Trigonal SrSnO2 from first principles

This crystal was modelled from BaHfO2 (R3m; itself made from GdO by substitution) by replacing Hf by Sn, then replacing Ba by Sr.

Method
PBE: plane-wave DFT (GPAW), gave the structure
PBE0@PBE: hybrid DFT (GPAW), at the PBE geometry
MACE-MPA-0: machine-learned potential, relaxed for itself
r2SCAN+rVV10: meta-GGA DFT (VASP), at the PBE geometry

Computing times, on virtual CPUs of a shared server
Method | k-points | One run
PBE (GPAW) | 7×7×7 | 1.7 min on 2 CPUs
r2SCAN+rVV10 (VASP) | 7×7×7 | not given
PBE0@PBE (GPAW) | 4×4×4 | 3.4 min on 2 CPUs
MACE-MPA-0 | n/a | under 1 s on 1 CPU
One run is the wall time to compute the 4-atom cell from scratch, at fixed geometry with those k-points, plus any analysis of its bands, orbitals and charges, which differs between methods.

A machine-learned potential finds that this structure, once disturbed, distorts and gains at least 83 meV per atom. The PBE0@PBE k-mesh misses a band edge, which was reached by a step of 0.24 eV along the PBE bands.

Structure
The crystal is trigonal (R3m). Its primitive cell in fractional coordinates:
a, b, c = 4.068, 4.068, 5.887 Å; α, β, γ = 110.21°, 110.21°, 60°
O 0.8456 0.8456 0.5367
O 0.3861 0.3861 0.1582
Sr 0.006 0.006 0.0179
Sn 0.5124 0.5124 0.5372

Sr has 4 O at 2.47 to 2.60 Å; Sn has 4 O at 2.05 to 2.35 Å.

Stability
At 0 K, MACE-MPA-0 finds almost no stiffness against one strain.

Properties
Band gap (eV): PBE gives 1.92, PBE0@PBE gives 3.36, r2SCAN+rVV10 gives 2.12
Formation energy (eV/atom): PBE gives −1.866, MACE-MPA-0 gives −2.009
Volume per atom (Å³): PBE gives 19.34, MACE-MPA-0 gives 19.17

In PBE the gap is indirect; the valence edge is mainly O p.